Relaxed structures: TlNiO3

Films of TlNiO3 with (001) faces were cut to different thicknesses. Each has the bulk's composition, and bare surfaces. The in-plane lattice was held at the bulk's, and all atoms relaxed.

The (001) surface of TlNiO3 (Pnma), 5.2 Å film, spin-polarized, relaxed in r2SCAN:
20
Lattice="5.35 0 0 0 7.5686 0 0 0 17.7856" pbc="T T F"
O 1.624 0.185 6.716
O 1.624 3.599 6.716
O 0.194 5.676 7.159
Tl 2.48 5.676 7.296
Tl 2.737 1.892 7.566
Ni 0.101 3.866 7.71
Ni 0.101 7.487 7.71
O 5.049 1.892 7.903
O 3.745 4.116 8.371
O 3.745 7.237 8.371
O 1.07 4.116 9.414
O 1.07 7.237 9.414
O 2.374 1.892 9.883
Ni 2.776 3.866 10.076
Ni 2.776 7.487 10.076
Tl 0.062 1.892 10.219
Tl 5.155 5.676 10.489
O 2.869 5.676 10.627
O 4.299 0.185 11.07
O 4.299 3.599 11.07

The (001) surface of TlNiO3 (Pnma), 5.2 Å film, spin-polarized, relaxed in PBEsol:
20
Lattice="5.3104 0 0 0 7.5847 0 0 0 17.7856" pbc="T T F"
O 1.583 0.174 6.705
O 1.583 3.618 6.705
O 0.155 5.689 7.193
Tl 2.507 5.689 7.175
Tl 2.726 1.896 7.57
Ni 0.114 3.892 7.743
Ni 0.114 7.485 7.743
O 5.048 1.896 7.908
O 3.706 4.082 8.335
O 3.706 7.295 8.335
O 1.051 4.082 9.45
O 1.051 7.295 9.45
O 2.393 1.896 9.878
Ni 2.769 3.892 10.043
Ni 2.769 7.485 10.043
Tl 0.071 1.896 10.215
O 2.81 5.689 10.593
Tl 5.162 5.689 10.611
O 4.238 0.174 11.08
O 4.238 3.618 11.08

The (001) surface of TlNiO3 (Pnma), 7.8 Å film, spin-polarized, relaxed in r2SCAN:
30
Lattice="5.35 0 0 0 7.5686 0 0 0 20.3888" pbc="T T F"
O 1.635 0.168 6.681
O 1.635 3.617 6.681
O 0.18 5.676 7.112
Tl 2.469 5.676 7.39
Tl 2.751 1.892 7.468
Ni 0.082 3.86 7.653
Ni 0.082 7.492 7.653
O 5.026 1.892 7.821
O 3.765 4.153 8.463
O 3.765 7.2 8.463
O 1.062 4.148 9.313
O 1.062 7.204 9.313
O 2.397 1.892 9.707
Tl 0.217 1.892 10.133
Ni 2.675 0 10.194
Ni 2.675 3.784 10.194
Tl 5.133 5.676 10.256
O 2.953 5.676 10.682
O 4.288 0.364 11.076
O 4.288 3.42 11.076
O 1.585 0.369 11.926
O 1.585 3.416 11.926
O 0.324 5.676 12.568
Ni 5.268 0.076 12.736
Ni 5.268 3.708 12.736
Tl 2.599 5.676 12.921
Tl 2.881 1.892 12.999
O 5.17 1.892 13.277
O 3.715 3.952 13.707
O 3.715 7.401 13.707

The (001) surface of TlNiO3 (Pnma), 7.8 Å film, spin-polarized, relaxed in PBEsol (doubtful):
30
Lattice="5.3104 0 0 0 7.5847 0 0 0 20.3888" pbc="T T F"
O 1.426 0.12 6.684
O 1.426 3.672 6.684
O 5.205 5.689 7.177
Tl 2.307 5.689 7.41
Tl 2.558 1.896 7.462
Ni 5.225 3.88 7.704
Ni 5.225 7.497 7.704
O 4.885 1.896 7.786
O 3.554 4.057 8.484
O 3.554 7.32 8.484
O 1.034 4.179 9.299
O 1.034 7.198 9.299
O 2.332 1.896 9.754
Tl 0.137 1.896 10.026
Ni 2.655 0 10.194
Ni 2.655 3.792 10.194
Tl 5.173 5.689 10.362
O 2.979 5.689 10.635
O 4.277 0.387 11.09
O 4.277 3.406 11.09
O 1.756 0.265 11.905
O 1.756 3.527 11.905
O 0.425 5.689 12.603
Ni 0.085 0.088 12.684
Ni 0.085 3.704 12.684
Tl 2.753 5.689 12.926
Tl 3.004 1.896 12.979
O 0.106 1.896 13.212
O 3.884 3.912 13.705
O 3.884 7.465 13.705

The (001) surface of TlNiO3 (Pnma), 10.4 Å film, spin-polarized, relaxed in r2SCAN:
40
Lattice="5.35 0 0 0 7.5686 0 0 0 22.992" pbc="T T F"
O 1.651 0.172 6.667
O 1.651 3.613 6.667
O 0.195 5.676 7.109
Tl 2.464 5.676 7.4
Tl 2.758 1.892 7.451
Ni 0.093 3.846 7.636
Ni 0.093 7.507 7.636
O 5.021 1.892 7.813
O 3.787 4.182 8.502
O 3.787 7.171 8.502
O 1.058 4.122 9.292
O 1.058 7.23 9.292
O 2.422 1.892 9.677
Tl 5.079 5.676 10.139
Ni 2.684 0.008 10.178
Tl 0.22 1.892 10.176
Ni 2.684 3.777 10.178
O 2.915 5.676 10.665
O 4.264 0.403 11.169
O 4.264 3.382 11.169
O 1.589 0.403 11.823
O 1.589 3.382 11.823
O 0.24 5.676 12.327
Ni 0.009 0.008 12.814
Tl 2.895 1.892 12.816
Ni 0.009 3.777 12.814
Tl 2.404 5.676 12.853
O 5.097 1.892 13.315
O 3.733 4.122 13.7
O 3.733 7.23 13.7
O 1.112 4.182 14.49
O 1.112 7.171 14.49
O 2.346 1.892 15.179
Ni 2.768 3.846 15.356
Ni 2.768 7.507 15.356
Tl 0.083 1.892 15.541
Tl 5.139 5.676 15.592
O 2.87 5.676 15.883
O 4.326 0.172 16.325
O 4.326 3.613 16.325

The (001) surface of TlNiO3 (Pnma), 10.4 Å film, spin-polarized, relaxed in PBEsol (doubtful):
40
Lattice="5.3104 0 0 0 7.5847 0 0 0 22.992" pbc="T T F"
O 1.573 0.148 6.682
O 1.573 3.644 6.682
O 0.084 5.689 7.16
Tl 2.43 5.689 7.394
Tl 2.694 1.896 7.475
Ni 0.052 3.86 7.685
Ni 0.052 7.517 7.685
O 4.985 1.896 7.846
O 3.717 4.157 8.546
O 3.717 7.221 8.546
O 1.089 4.121 9.285
O 1.089 7.256 9.285
O 2.473 1.896 9.72
Ni 2.703 0.002 10.196
Tl 0.248 1.896 10.174
Ni 2.703 3.791 10.196
Tl 5.091 5.689 10.157
O 2.915 5.689 10.644
O 4.304 0.386 11.222
O 4.304 3.407 11.222
O 1.648 0.386 11.77
O 1.648 3.407 11.77
O 0.26 5.689 12.348
Ni 0.048 0.002 12.796
Tl 2.903 1.896 12.818
Ni 0.048 3.791 12.796
Tl 2.435 5.689 12.835
O 5.128 1.896 13.272
O 3.744 4.121 13.707
O 3.744 7.256 13.707
O 1.062 4.157 14.446
O 1.062 7.221 14.446
O 2.329 1.896 15.146
Ni 2.707 3.86 15.307
Ni 2.707 7.517 15.307
Tl 0.039 1.896 15.517
Tl 5.085 5.689 15.598
O 2.739 5.689 15.832
O 4.228 0.148 16.31
O 4.228 3.644 16.31
